Sc2AlN3 (C2/m)

The starting structure is that of ScN (Fm-3m), with 1/3 of the Sc replaced by Al in one ordered arrangement.

Method
VASP relaxed the cell in PBEsol, with PBE PAW potentials (N, Al, Sc_sv), a 520 eV cutoff, Gaussian smearing of 0.02 eV. That geometry also served for r2SCAN (VASP) and PBE (Quantum ESPRESSO). A copy was also relaxed with the machine-learned potential MACE-MPA-0.

Computing times, on virtual CPUs of a shared server
Method | k-points | One run
PBEsol (VASP) | 9×9×3 | not given
PBE (Quantum ESPRESSO) | 9×9×3 | 5.3 min on 2 CPUs
r2SCAN (VASP) | 9×9×3 | not given
MACE-MPA-0 | n/a | under 1 s on 1 CPU
One run is the wall time to compute the 12-atom cell from scratch, at fixed geometry with those k-points, plus any analysis of its bands, orbitals and charges, which differs between methods.

Structure
data_Sc2AlN3
_symmetry_space_group_name_H-M 'C2/m'
_symmetry_Int_Tables_number 12
_cell_length_a 10.154
_cell_length_b 3.076
_cell_length_c 8.733
_cell_angle_alpha 90
_cell_angle_beta 115.22
_cell_angle_gamma 90
loop_
_atom_site_label
_atom_site_fract_x
_atom_site_fract_y
_atom_site_fract_z
N1 0.5102 0 0.2571
N2 0.1686 0 0.0893
N3 0.1757 0 0.5806
Al1 0.1688 0 0.3387
Sc1 0.1648 0 0.8292
Sc2 0 0.5 0
Sc3 0 0.5 0.5

Sc has 6 N at 2.17 to 2.26 Å; Al has 6 N at 2.08 to 2.18 Å.

Stability
At 0 K, PBEsol finds no imaginary vibration at the zone centre.

Properties
Property | Method and value
Band gap (eV) | PBEsol gives 0.28, r2SCAN gives 0.78, PBE gives 0.40
Formation energy (eV/atom) | PBEsol gives −1.774, MACE-MPA-0 gives −1.650
Volume per atom (Å³) | PBEsol gives 10.28, MACE-MPA-0 gives 10.53
Bulk modulus (GPa) | PBEsol gives 222, MACE-MPA-0 gives 219
Harmonic-mean electron mass (m_e) | PBE gives 0.306
Harmonic-mean hole mass (m_e) | PBE gives 0.43